Crystal record: La6ZnIn (I4/mmm)

The starting structure is a calculated one from the Alexandria database (agm005766475).

The geometry is from r2SCAN (our DFT code, 500 eV cutoff) under symmetry constraints. Single-point runs followed with the hybrid HSE06 (our DFT code). Values from PBEsol (our DFT code) and the machine-learned potential SevenNet-l3i5 follow a separate relaxation.

Computing times, on virtual CPUs of a shared AMD EPYC server
Method | k-points | One run
r2SCAN (our DFT code) | 8×8×8 | 63 s on 2 CPUs
r2SCAN (VASP) | 8×8×8 | not given
PBEsol (our DFT code) | 8×8×8 | 68 s on 1 CPU
r2SCAN+SOC (our DFT code) | 8×8×8 | 2.8 min on 2 CPUs
HSE06 (our DFT code) | 8×8×8 | 74 s on 16 CPUs
SevenNet-l3i5 | n/a | under 1 s on 1 CPU
One run is the wall time to compute the 8-atom cell from scratch, at fixed geometry with those k-points, plus any analysis of its bands, orbitals and charges, which differs between methods.

HSE06 tends to make a metal's bands too wide and its moments too large, so a GGA is often nearer to measurement. The density of states is a broadened average over interpolated bands, and can be 20% or more from the value at the Fermi level itself.

Property | r2SCAN | HSE06 | PBEsol | SevenNet-l3i5
Formation energy (eV/atom) | −0.225 | n/a | −0.183 | −0.197
Volume per atom (Å³) | 32.92 | n/a | 30.76 | 33.60
Bulk modulus (GPa) | n/a | n/a | 35 | 36
Density of states at E_F (states/eV per atom) | 1.21 | 1.04 | 1.20 | n/a
Shear modulus (GPa) | n/a | n/a | 19 | 7
Debye temperature from elasticity (K) | n/a | n/a | 174 | 112
Highest phonon at Γ (cm⁻¹) | n/a | n/a | 136 | 91

It has no band gap in r2SCAN, and the states at the Fermi level are mainly La d. It has none in HSE06 either.

At 0 K, PBEsol finds no imaginary vibration at the zone centre, though SevenNet-l3i5 finds it unstable, with imaginary vibration in a supercell of 32 atoms (down to 26i cm⁻¹).

data_La6ZnIn
_symmetry_space_group_name_H-M 'I4/mmm'
_symmetry_Int_Tables_number 139
_cell_length_a 5.476
_cell_length_b 5.476
_cell_length_c 17.564
_cell_angle_alpha 90
_cell_angle_beta 90
_cell_angle_gamma 90
loop_
_atom_site_label
_atom_site_fract_x
_atom_site_fract_y
_atom_site_fract_z
Zn1 0 0 0
In1 0 0 0.5
La1 0 0 0.2564
La2 0 0.5 0.1075